Relaxed structures: NiTi

Superlattices of NiTi and NiZr were built with (010) interfaces. Each has n planes of Ti and then n of Zr, and n was varied. Each stands free: its atoms and lattice relaxed, so the two kinds of layer share one in-plane lattice. The two pure crystals are given unstrained, in the same structure.

NiTi (P21/m), relaxed in PBEsol (VASP):
{"group": "P2_1/m", "cell": {"a": 2.887, "b": 3.975, "c": 4.737, "beta": 102.92}, "sites": [["Ni", "2e", 0.4339, 0.25, 0.8296], ["Ti", "2e", 0.118, 0.25, 0.285]]}

Ni2ZrTi (Pm), 1 + 1 superlattice, relaxed in PBEsol (VASP):
{"group": "Pm", "cell": {"a": 3.1, "b": 3.97, "c": 5.04, "beta": 107.43}, "sites": [["Ni", "1a", 0.4219, 0, 0.8418], ["Ni", "1b", 0.5843, 0.5, 0.1723], ["Ti", "1a", 0.1351, 0, 0.2733], ["Zr", "1b", 0.8587, 0.5, 0.7126]]}

Ni2ZrTi (Pm), 1 + 1 superlattice, relaxed in r2SCAN (GPAW):
{"group": "Pm", "cell": {"a": 3.107, "b": 3.993, "c": 5.086, "beta": 106.98}, "sites": [["Ni", "1a", 0.4224, 0, 0.8412], ["Ni", "1b", 0.5835, 0.5, 0.1732], ["Ti", "1a", 0.1334, 0, 0.272], ["Zr", "1b", 0.8608, 0.5, 0.7136]]}

Ni2ZrTi (Pm), 3 + 3 superlattice, relaxed in PBEsol (VASP):
{"group": "Pm", "cell": {"a": 3.111, "b": 11.876, "c": 5.033, "beta": 107.65}, "sites": [["Ni", "1a", 0.5816, 0, 0.1656], ["Ni", "1b", 0.4126, 0.5, 0.824], ["Ni", "2c", 0.4174, 0.1776, 0.8322], ["Ni", "2c", 0.5823, 0.3449, 0.1662], ["Ti", "1b", 0.1412, 0.5, 0.2849], ["Ti", "2c", 0.8614, 0.3434, 0.7206], ["Zr", "1a", 0.8627, 0, 0.7216], ["Zr", "2c", 0.1397, 0.177, 0.283]]}

NiZr (P21/m), relaxed in PBEsol (VASP):
{"group": "P2_1/m", "cell": {"a": 3.256, "b": 4.021, "c": 5.19, "beta": 107.96}, "sites": [["Ni", "2e", 0.4179, 0.75, 0.8344], ["Zr", "2e", 0.1376, 0.75, 0.2777]]}
